Monoclinic Se2SiO6 from first principles

The starting structure is that of GeSe2O6 (P2_1/c), with Ge replaced by Si.

We optimised the atoms and lattice with plane-wave LDA in Quantum ESPRESSO, keeping the symmetry. We then ran the hybrid HSE06 (VASP) on the result. For comparison we relaxed it with the machine-learned potential SevenNet-l3i5.

Computing times, on virtual CPUs of a shared server
Method | k-points | One run
LDA (Quantum ESPRESSO) | 6×4×3 | 1.8 min on 6 CPUs
rSCAN (VASP) | 6×4×3 | not given
HSE06 (VASP) | 3×2×2 | not given
SevenNet-l3i5 | n/a | under 1 s on 1 CPU
One run is the wall time to compute the 18-atom cell from scratch, at fixed geometry with those k-points, plus any analysis of its bands, orbitals and charges, which differs between methods.

The HSE06 k-mesh misses a band edge, which was reached by a step of 0.19 eV along the LDA bands. In LDA, the valence edge lies off the points of symmetry and was only roughly located, which at times puts the hole mass 10% or more off.

The crystal is monoclinic (P21/c). Its primitive cell in POSCAR format:
Se2SiO6
1.0
4.8946 0 -0.0005
0 6.4687 0
-4.7671 0 7.0056
O Si Se
12 2 4
Direct
0.7128 0.1579 0.0072
0.7128 0.3421 0.5072
0.2872 0.8421 0.9928
0.2872 0.6579 0.4928
0.8125 0.4222 0.2606
0.8125 0.0778 0.7606
0.1875 0.5778 0.7394
0.1875 0.9222 0.2394
0.2709 0.2179 0.0798
0.2709 0.2821 0.5798
0.7291 0.7821 0.9202
0.7291 0.7179 0.4202
0 0 0
0 0.5 0.5
0.686 0.169 0.2035
0.686 0.331 0.7035
0.314 0.831 0.7965
0.314 0.669 0.2965

Property | LDA | HSE06 | SevenNet-l3i5
Band gap (eV) | 4.22 | 5.83 | n/a
Formation energy (eV/atom) | −1.722 | n/a | −1.358
Volume per atom (Å³) | 12.32 | n/a | 13.79
Bulk modulus (GPa) | 51 | n/a | 46
Harmonic-mean hole mass (m_e) | 2.66 | n/a | n/a
Shear modulus (GPa) | 37 | n/a | 29

In LDA the gap is indirect; the valence edge is mainly O p; the conduction edge is mainly Se p and O p.

At 0 K, LDA finds no imaginary vibration at the zone centre.